Relaxed structures: Ba2ZrSnO6

In Ba2ZrSnO6, one Sn atom in 4 was replaced by In, Sb or Bi. All runs used one cell of 40 atoms, in which the atoms and the lattice relaxed.

In substituting for Sn in Ba2ZrSnO6 (P4/mmm), 1 in 4, spin-polarized, relaxed in PBE (GPAW):
{"group": "I4/mmm", "cell": {"a": 8.45, "c": 16.793}, "sites": [["Ba", "16m", 0.2486, 0.2486, 0.1226], ["In", "2a", 0, 0, 0], ["O", "4e", 0, 0, 0.1284], ["O", "4e", 0, 0, 0.3768], ["O", "8g", 0, 0.5, 0.1249], ["O", "8i", 0, 0.2579, 0], ["O", "8j", 0, 0.2488, 0.5], ["O", "16n", 0, 0.2504, 0.2514], ["Sn", "2b", 0, 0, 0.5], ["Sn", "4c", 0, 0.5, 0], ["Zr", "4d", 0, 0.5, 0.25], ["Zr", "4e", 0, 0, 0.2506]]}

Sb substituting for Sn in Ba2ZrSnO6 (P4/mmm), 1 in 4, relaxed in PBE (GPAW):
{"group": "I4/mmm", "cell": {"a": 8.439, "c": 16.8}, "sites": [["Ba", "16m", 0.2488, 0.2488, 0.3758], ["O", "4e", 0, 0, 0.1238], ["O", "4e", 0, 0, 0.3745], ["O", "8g", 0, 0.5, 0.1251], ["O", "8i", 0, 0.2465, 0], ["O", "8j", 0, 0.2499, 0.5], ["O", "16n", 0, 0.2497, 0.2497], ["Sb", "2a", 0, 0, 0], ["Sn", "2b", 0, 0, 0.5], ["Sn", "4c", 0, 0.5, 0], ["Zr", "4d", 0, 0.5, 0.25], ["Zr", "4e", 0, 0, 0.2504]]}
